Magnetic moments of ErMo2Fe10 (Immm)

The starting structure is Materials Project mp-1225218.

Method
VASP relaxed the atoms and the lattice in PBE, with PBE PAW potentials (Fe_pv, Mo_pv, Er_3), a 520 eV cutoff, Gaussian smearing of 0.1 eV and 6×6×6 k-points along the computed cell's own vectors. The spins are collinear and spin–orbit coupling is left out, so no moment has an orbital part. An atom's moment is the part within a sphere round it, so the atoms' moments needn't add up to the cell's. In a test, such moments on V to Ni lay typically 0.2 to 0.4 μB from measured ordered moments. In a test, a search of spin orders like the one below ended with antiparallel spins for three in four known antiferromagnets, and with parallel ones for seven in eight ferromagnets.

Computing times, on virtual CPUs of a shared Intel Xeon server
Method | k-points | Work | Runs | Total CPU time
PBE (VASP) | 6×6×6 | 1 cell of 13 atoms, relaxed | 6 | 34 h
A total includes any relaxation, mostly from another method's geometry, and further runs for band edges, spin states, other properties or references, whose cells and meshes can differ.

The 4f electrons of Er are frozen in the core, as in Er³⁺, so no computed moment includes theirs. By Hund's rules the free ion has 9 μB, from spin and orbit together, and a crystal's field can lower that. The PBE formation energy is against the pure elements, each relaxed by the same method, and has no fitted corrections. In a test on known compounds, such values lay typically 0.05 eV per atom from measured enthalpies, and over 0.18 in one case of ten. It doesn't show whether the crystal is stable against other compounds.

Results
Net spin moment of the 13-atom cell, without the 4f electrons of Er: PBE gives 18.16 μB
Formation energy: PBE gives −0.018 eV/atom
Volume: PBE gives 13.16 Å³ per atom

In PBE the state given has antiparallel spins that don't cancel, and no gap or one of under 0.1 eV. Its spins started with sizes of 3 μB on Fe. The crystal was first relaxed from a start with parallel spins, and one other pattern of signs was then tried at that geometry. The first state is the one given. The other had antiparallel spins that don't cancel, with a net moment of 14.05 μB for this cell, and lay 50 meV per atom of Fe above it. An order that wasn't tried may lie lower. The relaxation kept the symmetry of the atoms and their starting spins. Any distortions of under 0.02 Å were then averaged out.

Structure
The crystal is orthorhombic, Immm (No. 71), with a = 4.715 Å, b = 8.490 Å, c = 8.548 Å. These and the sites are of the conventional cell, and the computed one has 13 atoms.

Element | Site | Position | Spin moment in PBE, without the 4f electrons of Er (μB)
Fe | 4h | 1/2, 0.2180, 0 | 2.10
Fe | 4j | 1/2, 0, 0.2263 | 1.92
Fe | 8k | 1/4, 1/4, 1/4 | 1.69
Fe | 4g | 0, 0.3575, 0 | 2.46
Mo | 4i | 0, 0, 0.3574 | −0.50
Er | 2a | 0, 0, 0 | −0.34